Crystal record: Pt4AuCu5 (P4/mmm)

The starting structure is a calculated one from the Alexandria database (agm003638923).

How was it computed?
PBEsol: plane-wave DFT (VASP), gave the structure
MN12-SX: hybrid DFT (VASP), at the PBEsol geometry
PET-OMat-S: machine-learned potential, relaxed for itself
r2SCAN: meta-GGA DFT (VASP), at the PBEsol geometry

Computing times, on virtual CPUs of a shared Intel Xeon server
Method | k-points | One run
PBEsol (VASP) | 11×11×2 | 2.7 min on 2 CPUs
OFR2 (VASP) | 11×11×2 | 2.5 min on 4 CPUs
r2SCAN (VASP) | 11×11×2 | 4.1 min on 4 CPUs
MN12-SX (VASP) | 12×12×2 | 1.7 h on 16 CPUs
PET-OMat-S | n/a | under 1 s on 1 CPU
One run is the wall time to compute the 10-atom cell from scratch, at fixed geometry with those k-points, plus any analysis of its bands, orbitals and charges, which differs between methods. MN12-SX (VASP) takes its exact exchange from every second k-point along each axis.

MN12-SX tends to make a metal's bands too wide and its moments too large, so a GGA is often nearer to measurement. MN12-SX is a screened hybrid meta-GGA of the Minnesota family, fitted to molecules and solids. The density of states is a broadened average over interpolated bands, and can be 20% or more from the value at the Fermi level itself.

Where are the atoms?
The crystal is tetragonal (P4/mmm). Its primitive cell in POSCAR format:
Pt4AuCu5
1.0
2.747 0 0
0 2.747 0
0 0 17.8139
Cu Pt Au
5 4 1
Direct
0.5 0.5 0
0.5 0.5 0.198
0.5 0.5 0.802
0.5 0.5 0.3955
0.5 0.5 0.6045
0 0 0.099
0 0 0.901
0 0 0.2971
0 0 0.7029
0 0 0.5

What does the calculation predict?
Formation energy (eV/atom): PBEsol gives −0.119, PET-OMat-S gives −0.126
Volume per atom (Å³): PBEsol gives 13.44, PET-OMat-S gives 14.01
Bulk modulus (GPa): PET-OMat-S gives 176
Density of states at E_F (states/eV per atom): PBEsol gives 0.71, MN12-SX gives 0.32, r2SCAN gives 0.61

It has no band gap in PBEsol, and the states at the Fermi level are mainly Pt d and Cu d. It has none in MN12-SX either.

What is known of its stability?
At 0 K, PET-OMat-S finds no imaginary vibration in a supercell of 40 atoms.